Computed properties of CsKAsH (P3m1)

CsKAsH was built from CsKPH (P3m1) by replacing P by As.

How was it computed?
The geometry is from HSE06 (VASP, 520 eV cutoff) under symmetry constraints. Single-point runs followed with PBEsol+SOC (GPAW). Values from r2SCAN (VASP) follow a separate relaxation.

Computing times, on virtual CPUs of a shared Intel Xeon server
Method | k-points | One run
HSE06 (VASP) | 3×3×3 | not given
r2SCAN (VASP) | 6×6×7 | not given
PBEsol+SOC (GPAW) | 6×6×7 | 89 s on 2 CPUs
rSCAN (GPAW) | 6×6×7 | 2.6 min on 2 CPUs
B1WC (VASP) | 3×3×3 | not given
RPA@r2SCAN (VASP) | n/a | not given
One run is the wall time to compute the 4-atom cell from scratch, at fixed geometry with those k-points, plus any analysis of its bands, orbitals and charges, which differs between methods. Semilocal runs correct the energies, forces and stresses of HSE06 (VASP) and B1WC (VASP) for a coarse k-mesh, and a single run's time leaves them out. The RPA's time for a cell covers about twenty starts of its program, on the primitive cell and several k-meshes, which count as one run.

The HSE06 k-mesh is coarse, which can put its gap about 0.05 eV off.

What does the calculation predict?
Property | Method and value
Band gap (eV) | HSE06 gives 1.47, r2SCAN gives 1.14, PBEsol+SOC gives 0.61
Formation energy (eV/atom) | HSE06 gives −0.358, r2SCAN gives −0.431
Volume per atom (Å³) | HSE06 gives 34.65, r2SCAN gives 33.48
Harmonic-mean electron mass (m_e) | r2SCAN gives 0.313
Harmonic-mean hole mass (m_e) | r2SCAN gives 1.67
Highest TO phonon at Γ (cm⁻¹) | HSE06 gives 1978, r2SCAN gives 1976

In HSE06 the gap is indirect. Local-orbital LDA in the program SIESTA disagrees on the volume per atom, giving 28.76 Å³.

What is known of its stability?
At 0 K, HSE06 finds no imaginary vibration at the zone centre, though PBEsol in the program Quantum ESPRESSO finds almost no stiffness against one strain. The RPA's numerical error is about 5 meV per atom in a crystal with a clear gap and 15 in one without, or at times three times that, so it doesn't resolve smaller differences. In RPA@r2SCAN (VASP), at the HSE06 geometry, this crystal's formation energy from the elements is −0.398 eV/atom.

Where are the atoms?
data_CsKAsH
_symmetry_space_group_name_H-M 'P3m1'
_symmetry_Int_Tables_number 156
_cell_length_a 5.671
_cell_length_b 5.671
_cell_length_c 4.977
_cell_angle_alpha 90
_cell_angle_beta 90
_cell_angle_gamma 120
loop_
_atom_site_label
_atom_site_fract_x
_atom_site_fract_y
_atom_site_fract_z
H1 0 0 0.7618
As1 0 0 0.4497
K1 0.6667 0.3333 0.5635
Cs1 0.3333 0.6667 0.0495